Relaxed structures: VCl3

One point defect at a time was put into VCl3: Cl vacancy; V vacancy; Cu interstitial. The perfect cell has 24 atoms. Its lattice was held, and the atoms relaxed.

VCl3 (P-31m), spin-polarized, relaxed in r2SCAN+D3(BJ):
{"group": "P-31m", "cell": {"a": 5.998, "c": 5.795}, "sites": [["Cl", "6k", 0, 0.3461, 0.232], ["V", "2c", "1/3", "2/3", 0]]}

VCl3 (P-31m), spin-polarized, relaxed in rVV10:
{"group": "P-31m", "cell": {"a": 5.995, "c": 5.742}, "sites": [["Cl", "6k", 0, 0.3454, 0.2385], ["V", "2c", "1/3", "2/3", 0]]}

A neutral Cl vacancy in VCl3 (P-31m), 24-atom cell, spin-polarized, relaxed in r2SCAN+D3(BJ):
23
Lattice="5.9982 0 5.795 -2.9991 5.1946 5.795 -2.9991 -5.1946 5.795" pbc="T T T"
Cl 1.154 -1.694 4.255
Cl 1.154 1.694 4.255
Cl -2.076 0 4.447
Cl -1.971 -3.401 4.519
Cl 3.941 0 4.506
Cl -1.971 3.401 4.519
V 0.096 -3.161 5.61
V 0.096 3.161 5.61
V 2.972 -1.74 5.827
V 2.972 1.74 5.827
Cl -1.027 -1.806 7.142
Cl -1.027 1.806 7.142
Cl 2.039 0 7.159
Cl 1.043 -1.758 10.283
Cl 1.043 1.758 10.283
Cl -2.194 0 10.433
V 2.964 -1.7 11.601
V 2.964 1.7 11.601
Cl 1.921 -3.382 12.955
Cl -1.106 -1.827 12.954
Cl 2.12 0 13.015
Cl -1.106 1.827 12.954
Cl 1.921 3.382 12.955

A neutral Cl vacancy in VCl3 (P-31m), 24-atom cell, spin-polarized, relaxed in rVV10:
23
Lattice="5.9948 0 5.7423 -2.9974 5.1917 5.7423 -2.9974 -5.1917 5.7423" pbc="T T T"
Cl 1.125 -1.695 4.167
Cl 1.125 1.695 4.167
Cl -2.066 0 4.327
Cl 3.963 0 4.434
Cl -1.953 -3.421 4.523
Cl -1.953 3.421 4.523
V 0.124 -3.168 5.574
V 0.124 3.168 5.574
Cl -1 -1.754 7.103
Cl 2.022 0 7.09
Cl -1 1.754 7.103
Cl 1.018 -1.747 10.147
Cl 1.018 1.747 10.147
Cl -2.127 0 10.24
V -0.044 -3.427 11.494
V 2.964 -1.623 11.526
V 2.964 1.623 11.526
V -0.044 3.427 11.494
Cl 1.929 -3.356 12.859
Cl -1.118 -1.788 12.881
Cl -1.118 1.788 12.881
Cl 1.929 3.356 12.859
Cl 2.036 0 12.974

A neutral V vacancy in VCl3 (P-31m), 24-atom cell, spin-polarized, relaxed in r2SCAN+D3(BJ):
{"group": "R32", "cell": {"a": 10.389, "c": 17.385}, "sites": [["Cl", "18f", 0.0984, 0.2308, 0.4191], ["Cl", "18f", 0.1001, 0.2171, 0.7611], ["Cl", "18f", 0.101, 0.2199, 0.0881], ["V", "6c", 0, 0, 0.1638], ["V", "9e", 0, 0.3141, 0.5]]}

A neutral V vacancy in VCl3 (P-31m), 24-atom cell, spin-polarized, relaxed in rVV10:
{"group": "R32", "cell": {"a": 10.383, "c": 17.227}, "sites": [["Cl", "18f", 0.0998, 0.225, 0.4177], ["Cl", "18f", 0.0999, 0.2181, 0.7587], ["Cl", "18f", 0.1021, 0.2198, 0.087], ["V", "6c", 0, 0, 0.1655], ["V", "9e", 0, 0.3096, 0.5]]}

A neutral Cu interstitial in VCl3 (P-31m), 24-atom cell, spin-polarized, relaxed in r2SCAN+D3(BJ):
{"group": "R3m", "cell": {"a": 10.389, "c": 17.385}, "sites": [["Cl", "9b", 0.1023, 0.5511, 0.2397], ["Cl", "9b", 0.1035, 0.5518, 0.902], ["Cl", "9b", 0.11, 0.555, 0.5752], ["Cl", "9b", 0.2114, 0.4227, 0.7339], ["Cl", "9b", 0.216, 0.432, 0.3935], ["Cl", "9b", 0.2197, 0.4394, 0.0591], ["Cu", "3a", 0, 0, 0.069], ["V", "18c", 0.0019, 0.3312, 0.3146]]}

A neutral Cu interstitial in VCl3 (P-31m), 24-atom cell, spin-polarized, relaxed in rVV10:
{"group": "R3m", "cell": {"a": 10.383, "c": 17.227}, "sites": [["Cl", "9b", 0.1054, 0.5527, 0.5894], ["Cl", "9b", 0.1066, 0.5533, 0.9095], ["Cl", "9b", 0.107, 0.5535, 0.2515], ["Cl", "9b", 0.2096, 0.4193, 0.7461], ["Cl", "9b", 0.2179, 0.4358, 0.4126], ["Cl", "9b", 0.2222, 0.4443, 0.0744], ["Cu", "3a", 0, 0, 0.0825], ["V", "18c", 0.0029, 0.3467, 0.9946]]}
